Relaxed structures: Si3GeSn2

Films of Si3GeSn2 were cut with (010) or (100) faces. Hydrogen caps every broken bond. Indices refer to the conventional cell of the ordered crystal (Imm2). On the tetragonal axes of the simpler crystal in which Si and Ge aren't told apart, (010) is of the type {100} and (100) is of the type {100}. The in-plane lattice was held at the bulk's, and all atoms relaxed.

Si3GeSn2 (Imm2), relaxed in PBEsol (Quantum ESPRESSO):
{"group": "Imm2", "cell": {"a": 4.118, "b": 4.133, "c": 17.524}, "sites": [["Ge", "2a", 0, 0, 0.156], ["Si", "2a", 0, 0, 0.5095], ["Si", "2a", 0, 0, 0.8342], ["Si", "2b", 0, 0.5, 0.0813], ["Sn", "2b", 0, 0.5, 0.4217], ["Sn", "2b", 0, 0.5, 0.7473]]}

The (010) surface of Si3GeSn2 (Imm2), 8.3 Å film, hydrogen-capped, relaxed in PBEsol (Quantum ESPRESSO):
36
Lattice="17.5239 0 0 0 4.1176 0 0 0 22.0199" pbc="T T F"
H 3.626 0 6.373
H 9.241 0 6.462
H 0.516 2.059 6.637
H 12.595 2.059 6.713
H 6.987 2.059 6.788
H 14.962 0 6.952
Sn 4.487 0 7.872
Sn 10.203 0 7.9
Si 11.712 2.059 7.935
Si 17.234 2.059 7.913
Ge 6.038 2.059 8.015
Si 15.999 0 8.05
Si 2.884 0 9.88
Sn 1.355 2.059 9.908
Si 8.656 0 9.972
Si 7.388 2.059 9.981
Ge 14.761 0 10.094
Sn 13.167 2.059 10.06
Ge 6 2.059 11.926
Sn 4.405 0 11.96
Si 16.15 0 12.039
Si 17.418 2.059 12.048
Sn 10.117 0 12.112
Si 11.646 2.059 12.14
Ge 14.8 0 14.005
Si 7.237 2.059 13.97
Si 2.95 0 14.085
Si 8.472 0 14.107
Sn 1.441 2.059 14.12
Sn 13.249 2.059 14.148
H 6.2 2.059 15.067
H 15.749 0 15.231
H 3.833 0 15.307
H 9.278 0 15.383
H 0.479 2.059 15.558
H 12.388 2.059 15.647

The (100) surface of Si3GeSn2 (Imm2), 8.2 Å film, hydrogen-capped, relaxed in PBEsol (Quantum ESPRESSO):
36
Lattice="4.1329 0 0 0 17.5239 0 0 0 21.9875" pbc="T T F"
H 0 2.098 6.341
H 0 14.103 6.439
H 2.066 5.442 6.517
H 2.066 10.744 6.724
H 2.066 16.32 6.882
H 0 8.507 6.981
Sn 0 1.261 7.853
Ge 2.066 6.19 7.876
Si 2.066 11.642 7.936
Sn 0 13.144 7.879
Si 2.066 17.292 8.037
Si 0 7.463 8.073
Si 0 2.922 9.819
Sn 2.066 4.442 9.834
Ge 0 14.707 9.991
Si 2.066 16.028 10.005
Si 0 8.649 10.092
Sn 2.066 10.188 10.067
Sn 0 1.426 11.92
Si 2.066 17.411 11.896
Ge 2.066 5.945 11.997
Si 0 7.266 11.983
Si 2.066 11.684 12.169
Sn 0 13.204 12.154
Si 2.066 16.225 13.914
Si 0 8.53 13.95
Si 0 2.88 14.052
Sn 2.066 4.382 14.108
Sn 2.066 10.023 14.135
Ge 0 14.952 14.111
H 2.066 17.269 15.006
H 0 7.558 15.106
H 0 1.982 15.264
H 2.066 5.341 15.549
H 0 14.204 15.471
H 2.066 10.86 15.647
